Ru3Ir2Cu2 (R-3m)

Ru3Ir2Cu2 was derived from Ru3Rh2Co2 (R-3m; itself made from Rh by substitution) by replacing Rh by Ir, then replacing Co by Cu.

Method
Structure relaxed by r2SCAN in our DFT code. Relaxed separately: PBEsol (our DFT code) and the machine-learned potential MACE-MPA-0.

Computing times, on virtual CPUs of a shared AMD EPYC server
Method | k-points | One run
r2SCAN (our DFT code) | 17×17×17 | 3.2 min on 2 CPUs
r2SCAN (VASP) | 17×17×17 | not given
PBEsol (our DFT code) | 17×17×17 | 96 s on 2 CPUs
r2SCAN+rVV10 (our DFT code) | 17×17×17 | 1.9 min on 8 CPUs
rMS-RPBEl (VASP) | 17×17×17 | not given
MACE-MPA-0 | n/a | under 1 s on 1 CPU
One run is the wall time to compute the 7-atom cell from scratch, at fixed geometry with those k-points, plus any analysis of its bands, orbitals and charges, which differs between methods.

The density of states is a broadened average over interpolated bands, and can be 20% or more from the value at the Fermi level itself.

Properties
Property | r2SCAN | PBEsol | MACE-MPA-0
Formation energy (eV/atom) | 0.135 | 0.139 | 0.147
Volume per atom (Å³) | 13.34 | 13.18 | 13.72
Bulk modulus (GPa) | n/a | 288 | 250
Density of states at E_F (states/eV per atom) | 0.83 | 0.85 | n/a
Shear modulus (GPa) | n/a | 152 | 126
Debye temperature from elasticity (K) | n/a | 452 | 414

It has no band gap in r2SCAN, and the states at the Fermi level are mainly Ru d and Ir d.

Stability
At 0 K, MACE-MPA-0 finds no imaginary vibration at the zone centre. In r2SCAN it is unstable against its elements.

Structure
The crystal is trigonal (R-3m). Its primitive cell in JSON:
{"lattice_angstrom": [[2.6752, 0.0, 0.0], [-1.3376, -2.3168, 0.0], [0.0, 1.5445, -15.0696]], "species": ["Cu", "Cu", "Ru", "Ru", "Ru", "Ir", "Ir"], "fractional": [[0.9283, 0.8567, 0.785], [0.0717, 0.1433, 0.215], [0.214, 0.4279, 0.6419], [0.786, 0.5721, 0.3581], [0.5, 0.0, 0.5], [0.6424, 0.2848, 0.9272], [0.3576, 0.7152, 0.0728]]}